Relaxed structures: Hg2Mg4SeTe5

A uniaxial stress strained Hg2Mg4SeTe5 along [11-20]. Positive strain is tensile. Indices refer to the conventional cell of the ordered crystal (P3m1). The atoms and the rest of the lattice relaxed, so that the only stress is the imposed one.

Hg2Mg4SeTe5 (P3m1), -1.6% uniaxial strain along [11-20], relaxed in r2SCAN:
{"group": "Cm", "cell": {"a": 7.95, "b": 4.483, "c": 22.296, "beta": 90.04}, "sites": [["Hg", "2a", 0.1672, 0.5, 0.6633], ["Hg", "2a", 0.3303, 0, 0.1737], ["Mg", "2a", 0.1667, 0.5, 0.3259], ["Mg", "2a", 0.1688, 0.5, 0.0047], ["Mg", "2a", 0.3325, 0, 0.4945], ["Mg", "2a", 0.3334, 0, 0.8364], ["Se", "2a", 0.162, 0.5, 0.2102], ["Te", "2a", 0.1627, 0.5, 0.5364], ["Te", "2a", 0.1637, 0.5, 0.879], ["Te", "2a", 0.3366, 0, 0.3689], ["Te", "2a", 0.3374, 0, 0.7106], ["Te", "2a", 0.3387, 0, 0.0463]]}

Hg2Mg4SeTe5 (P3m1), -1.6% uniaxial strain along [11-20], relaxed in PBEsol:
{"group": "Cm", "cell": {"a": 7.908, "b": 4.456, "c": 22.173, "beta": 90.03}, "sites": [["Hg", "2a", 0.1664, 0.5, 0.6634], ["Hg", "2a", 0.3308, 0, 0.1745], ["Mg", "2a", 0.1672, 0.5, 0.3252], ["Mg", "2a", 0.1689, 0.5, 0.0051], ["Mg", "2a", 0.3325, 0, 0.4944], ["Mg", "2a", 0.3332, 0, 0.8364], ["Se", "2a", 0.1619, 0.5, 0.209], ["Te", "2a", 0.1624, 0.5, 0.5371], ["Te", "2a", 0.1632, 0.5, 0.879], ["Te", "2a", 0.3372, 0, 0.3689], ["Te", "2a", 0.3373, 0, 0.71], ["Te", "2a", 0.339, 0, 0.047]]}

Hg2Mg4SeTe5 (P3m1), -0.8% uniaxial strain along [11-20], relaxed in r2SCAN:
{"group": "Cm", "cell": {"a": 7.921, "b": 4.52, "c": 22.26, "beta": 90.02}, "sites": [["Hg", "2a", 0.1669, 0.5, 0.6634], ["Hg", "2a", 0.3317, 0, 0.1738], ["Mg", "2a", 0.1668, 0.5, 0.326], ["Mg", "2a", 0.1678, 0.5, 0.0048], ["Mg", "2a", 0.3329, 0, 0.4946], ["Mg", "2a", 0.3332, 0, 0.8366], ["Se", "2a", 0.1643, 0.5, 0.21], ["Te", "2a", 0.1646, 0.5, 0.5362], ["Te", "2a", 0.165, 0.5, 0.8789], ["Te", "2a", 0.3351, 0, 0.3688], ["Te", "2a", 0.3354, 0, 0.7105], ["Te", "2a", 0.3362, 0, 0.0461]]}

Hg2Mg4SeTe5 (P3m1), -0.8% uniaxial strain along [11-20], relaxed in PBEsol:
{"group": "Cm", "cell": {"a": 7.878, "b": 4.493, "c": 22.134, "beta": 90.01}, "sites": [["Hg", "2a", 0.1663, 0.5, 0.6636], ["Hg", "2a", 0.3319, 0, 0.1745], ["Mg", "2a", 0.167, 0.5, 0.3254], ["Mg", "2a", 0.1679, 0.5, 0.0052], ["Mg", "2a", 0.333, 0, 0.4946], ["Mg", "2a", 0.3334, 0, 0.8365], ["Se", "2a", 0.1641, 0.5, 0.2089], ["Te", "2a", 0.1646, 0.5, 0.5369], ["Te", "2a", 0.165, 0.5, 0.8789], ["Te", "2a", 0.3353, 0, 0.7098], ["Te", "2a", 0.3354, 0, 0.3688], ["Te", "2a", 0.3363, 0, 0.0469]]}

Hg2Mg4SeTe5 (P3m1), +0.8% uniaxial strain along [11-20], relaxed in r2SCAN:
{"group": "Cm", "cell": {"a": 7.861, "b": 4.593, "c": 22.185, "beta": 90.02}, "sites": [["Hg", "2a", 0.1649, 0.5, 0.1741], ["Hg", "2a", 0.3338, 0, 0.6638], ["Mg", "2a", 0.1662, 0.5, 0.4948], ["Mg", "2a", 0.1666, 0.5, 0.8368], ["Mg", "2a", 0.3334, 0, 0.3262], ["Mg", "2a", 0.3345, 0, 0.0051], ["Se", "2a", 0.3309, 0, 0.2098], ["Te", "2a", 0.1684, 0.5, 0.3685], ["Te", "2a", 0.1689, 0.5, 0.7103], ["Te", "2a", 0.1696, 0.5, 0.0459], ["Te", "2a", 0.3312, 0, 0.536], ["Te", "2a", 0.3317, 0, 0.8787]]}

Hg2Mg4SeTe5 (P3m1), +0.8% uniaxial strain along [11-20], relaxed in PBEsol:
{"group": "Cm", "cell": {"a": 7.81, "b": 4.565, "c": 22.061, "beta": 90.02}, "sites": [["Hg", "2a", 0.1652, 0.5, 0.1747], ["Hg", "2a", 0.3332, 0, 0.6639], ["Mg", "2a", 0.1664, 0.5, 0.4949], ["Mg", "2a", 0.1666, 0.5, 0.8367], ["Mg", "2a", 0.3337, 0, 0.3256], ["Mg", "2a", 0.3343, 0, 0.0054], ["Se", "2a", 0.3308, 0, 0.2087], ["Te", "2a", 0.1687, 0.5, 0.7097], ["Te", "2a", 0.1688, 0.5, 0.3685], ["Te", "2a", 0.1695, 0.5, 0.0466], ["Te", "2a", 0.3313, 0, 0.5367], ["Te", "2a", 0.3315, 0, 0.8787]]}

Hg2Mg4SeTe5 (P3m1), +1.6% uniaxial strain along [11-20], relaxed in r2SCAN:
{"group": "Cm", "cell": {"a": 7.83, "b": 4.629, "c": 22.147, "beta": 90.05}, "sites": [["Hg", "2a", 0.1626, 0.5, 0.1742], ["Hg", "2a", 0.3346, 0, 0.6639], ["Mg", "2a", 0.1655, 0.5, 0.4949], ["Mg", "2a", 0.1666, 0.5, 0.837], ["Mg", "2a", 0.3334, 0, 0.3263], ["Mg", "2a", 0.3359, 0, 0.0052], ["Se", "2a", 0.3281, 0, 0.2097], ["Te", "2a", 0.1701, 0.5, 0.3684], ["Te", "2a", 0.1714, 0.5, 0.7102], ["Te", "2a", 0.1727, 0.5, 0.0458], ["Te", "2a", 0.3289, 0, 0.5358], ["Te", "2a", 0.3301, 0, 0.8786]]}

Hg2Mg4SeTe5 (P3m1), +1.6% uniaxial strain along [11-20], relaxed in PBEsol:
{"group": "Cm", "cell": {"a": 7.778, "b": 4.601, "c": 22.022, "beta": 90.05}, "sites": [["Hg", "2a", 0.1632, 0.5, 0.1749], ["Hg", "2a", 0.334, 0, 0.664], ["Mg", "2a", 0.1655, 0.5, 0.4949], ["Mg", "2a", 0.1661, 0.5, 0.837], ["Mg", "2a", 0.3341, 0, 0.3256], ["Mg", "2a", 0.336, 0, 0.0056], ["Se", "2a", 0.328, 0, 0.2085], ["Te", "2a", 0.1711, 0.5, 0.3684], ["Te", "2a", 0.1713, 0.5, 0.7096], ["Te", "2a", 0.173, 0.5, 0.0464], ["Te", "2a", 0.3286, 0, 0.5365], ["Te", "2a", 0.3293, 0, 0.8786]]}

Hg2Mg4SeTe5 (P3m1), +1.6% uniaxial strain along [11-20], other dimensions held, relaxed in r2SCAN:
{"group": "Cm", "cell": {"a": 7.892, "b": 4.629, "c": 22.225, "beta": 90.0}, "sites": [["Hg", "2a", 0.164, 0.5, 0.8258], ["Hg", "2a", 0.334, 0, 0.336], ["Mg", "2a", 0.166, 0.5, 0.505], ["Mg", "2a", 0.1666, 0.5, 0.1631], ["Mg", "2a", 0.3335, 0, 0.6737], ["Mg", "2a", 0.335, 0, 0.9948], ["Se", "2a", 0.33, 0, 0.7903], ["Te", "2a", 0.1689, 0.5, 0.6316], ["Te", "2a", 0.1696, 0.5, 0.2899], ["Te", "2a", 0.1705, 0.5, 0.9543], ["Te", "2a", 0.3305, 0, 0.4641], ["Te", "2a", 0.3312, 0, 0.1214]]}

Hg2Mg4SeTe5 (P3m1), +1.6% uniaxial strain along [11-20], other dimensions held, relaxed in PBEsol:
{"group": "Cm", "cell": {"a": 7.844, "b": 4.601, "c": 22.098, "beta": 90.0}, "sites": [["Hg", "2a", 0.1645, 0.5, 0.8251], ["Hg", "2a", 0.3334, 0, 0.3359], ["Mg", "2a", 0.1661, 0.5, 0.505], ["Mg", "2a", 0.1666, 0.5, 0.1631], ["Mg", "2a", 0.3337, 0, 0.6743], ["Mg", "2a", 0.335, 0, 0.9944], ["Se", "2a", 0.33, 0, 0.7914], ["Te", "2a", 0.1693, 0.5, 0.6316], ["Te", "2a", 0.1694, 0.5, 0.2906], ["Te", "2a", 0.1706, 0.5, 0.9536], ["Te", "2a", 0.3305, 0, 0.4634], ["Te", "2a", 0.331, 0, 0.1215]]}
